YLu3Ni16Cd4 (P-43m)

YLu3Ni16Cd4 was derived from YNi4Cd (F-43m) by replacing 75% of the Y by Lu in an ordered pattern.

How was it computed?
The geometry is from r2SCAN (VASP, 500 eV cutoff) under symmetry constraints. Values from PBEsol (VASP), the machine-learned potential MACE-MPA-0 and BEEF-vdW (VASP) follow a separate relaxation.

Computing times, on virtual CPUs of a shared Intel Xeon server
Method | k-points | One run
r2SCAN (VASP) | 5×5×5 | 3.9 min on 16 CPUs
PBEsol (VASP) | 5×5×5 | 3.2 min on 6 CPUs
BEEF-vdW (VASP) | 5×5×5 | 2.7 min on 12 CPUs
MACE-MPA-0 | n/a | 1.1 s on 1 CPU
One run is the wall time to compute the 24-atom cell from scratch, at fixed geometry with those k-points, plus any analysis of its bands, orbitals and charges, which differs between methods.

The properties listed below are for a state with no moment on Ni. BEEF-vdW is a GGA with nonlocal correlation for dispersion forces, fitted with surface chemistry in mind. The density of states is a broadened average over interpolated bands, and can be 20% or more from the value at the Fermi level itself.

Where are the atoms?
The crystal is cubic, P-43m (No. 215), with a = 6.927 Å. Its sites are Ni 12i (0.125, 0.125, 0.378), 4e (0.376, 0.376, 0.376); Lu 3c (0, 1/2, 1/2); Y 1a (0, 0, 0); Cd 4e (0.251, 0.251, 0.749).

What does the calculation predict?
Property | r2SCAN | PBEsol | MACE-MPA-0 | BEEF-vdW
Formation energy (eV/atom) | −0.339 | −0.375 | −0.366 | −0.357
Volume per atom (Å³) | 13.85 | 13.61 | 14.28 | 14.54
Bulk modulus (GPa) | n/a | n/a | 130 | n/a
Density of states within 0.4 eV of E_F (states/eV per atom) | 0.79 | 0.86 | n/a | 0.93

It has no band gap in r2SCAN, and the states at the Fermi level are mainly Ni d.

What is known of its stability?
At 0 K, MACE-MPA-0 finds no imaginary vibration at the zone centre.